Relaxed structures: Ta2NbMo2S10

Sheets with different numbers of layers were taken from layered Ta2NbMo2S10, stacked as in the bulk. Each sheet stands free in vacuum, and its atoms and in-plane lattice relaxed.

Ta2NbMo2S10 (Cm), relaxed in rVV10:
{"group": "Cm", "cell": {"a": 12.342, "b": 3.313, "c": 14.718, "beta": 105.56}, "sites": [["Mo", "2a", 0.0017, 0, 0.0028], ["Mo", "2a", 0.0975, 0.5, 0.1968], ["Nb", "2a", 0.2979, 0.5, 0.5974], ["S", "2a", 0.0423, 0.5, 0.3452], ["S", "2a", 0.0916, 0.5, 0.9223], ["S", "2a", 0.1434, 0, 0.5482], ["S", "2a", 0.1849, 0, 0.1168], ["S", "2a", 0.2495, 0.5, 0.7529], ["S", "2a", 0.2835, 0.5, 0.311], ["S", "2a", 0.3491, 0, 0.9566], ["S", "2a", 0.3854, 0, 0.5127], ["S", "2a", 0.4472, 0.5, 0.1495], ["S", "2a", 0.4869, 0.5, 0.7181], ["Ta", "2a", 0.1958, 0, 0.3946], ["Ta", "2a", 0.4053, 0, 0.8092]]}

A sheet of Ta2NbMo2S10 (Cm), 1 layer, relaxed in r2SCAN+D3(BJ):
15
Lattice="14.2775 -0.0015 0 -0.3758 3.2555 0 0 0 16.1852" pbc="T T F"
S 7.472 0.862 6.53
S 13.248 1.529 6.531
S 4.427 2.16 6.545
S 1.875 0.216 6.568
S 10.173 2.824 6.572
Mo 0.041 0.005 8.095
Ta 5.549 0.64 8.095
Ta 11.42 1.318 8.095
Mo 2.58 1.947 8.095
Nb 8.218 2.598 8.095
S 1.875 0.216 9.622
S 4.427 2.16 9.646
S 10.173 2.824 9.619
S 7.472 0.862 9.661
S 13.248 1.529 9.66

A sheet of Ta2NbMo2S10 (Cm), 1 layer, relaxed in rVV10:
15
Lattice="14.448 -0.0008 0 -0.3801 3.2929 0 0 0 16.1852" pbc="T T F"
S 1.897 0.219 6.545
S 7.56 0.873 6.511
S 13.401 1.547 6.511
S 4.482 2.186 6.521
S 10.298 2.857 6.545
Mo 0.042 0.005 8.095
Ta 5.617 0.648 8.095
Ta 11.543 1.332 8.096
Mo 2.612 1.97 8.095
Nb 8.326 2.629 8.096
S 1.897 0.219 9.645
S 10.298 2.857 9.646
S 7.56 0.873 9.68
S 13.401 1.547 9.68
S 4.482 2.186 9.67

A sheet of Ta2NbMo2S10 (Cm), 2 layers, relaxed in r2SCAN+D3(BJ):
30
Lattice="14.2647 -0.0013 0 -0.3754 3.2521 0 0 0 22.2791" pbc="T T F"
S 7.462 0.861 6.534
S 13.241 1.528 6.545
S 1.875 0.216 6.593
S 4.417 2.158 6.559
S 10.166 2.821 6.571
Mo 0.041 0.005 8.12
Ta 5.546 0.64 8.11
Ta 11.409 1.317 8.103
Mo 2.579 1.945 8.124
Nb 8.212 2.596 8.101
S 1.871 0.216 9.646
S 10.164 2.821 9.622
S 7.472 0.862 9.663
S 13.226 1.527 9.672
S 4.432 2.159 9.66
S 3.68 0.425 12.635
S 0.753 1.735 12.643
S 6.335 2.379 12.628
S 12.102 3.045 12.6
S 9.405 1.086 12.653
Mo 1.828 0.211 14.169
Nb 7.458 0.861 14.187
Mo 13.179 1.521 14.159
Ta 4.419 2.158 14.19
Ta 10.283 2.835 14.168
S 3.663 0.423 15.737
S 9.42 1.087 15.702
S 0.742 1.733 15.695
S 12.112 3.046 15.729
S 6.338 2.379 15.757

A sheet of Ta2NbMo2S10 (Cm), 2 layers, relaxed in rVV10:
30
Lattice="14.445 -0.0004 0 -0.3799 3.2915 0 0 0 22.2791" pbc="T T F"
S 7.555 0.872 6.497
S 13.404 1.547 6.51
S 4.476 2.184 6.518
S 10.298 2.856 6.527
S 1.899 0.219 6.553
Mo 0.042 0.005 8.104
Ta 5.62 0.649 8.093
Ta 11.536 1.332 8.086
Mo 2.613 1.969 8.108
Nb 8.326 2.629 8.084
S 10.295 2.856 9.633
S 1.895 0.219 9.653
S 7.567 0.873 9.667
S 13.387 1.545 9.676
S 4.492 2.186 9.668
S 3.731 0.431 12.628
S 9.527 1.1 12.64
S 0.764 1.756 12.634
S 6.415 2.408 12.625
S 12.25 3.082 12.596
Mo 1.852 0.214 14.186
Nb 7.563 0.873 14.205
Mo 13.347 1.541 14.173
Ta 4.478 2.185 14.209
Ta 10.396 2.868 14.184
S 9.543 1.102 15.745
S 0.751 1.754 15.735
S 3.711 0.428 15.779
S 6.418 2.408 15.793
S 12.26 3.083 15.762
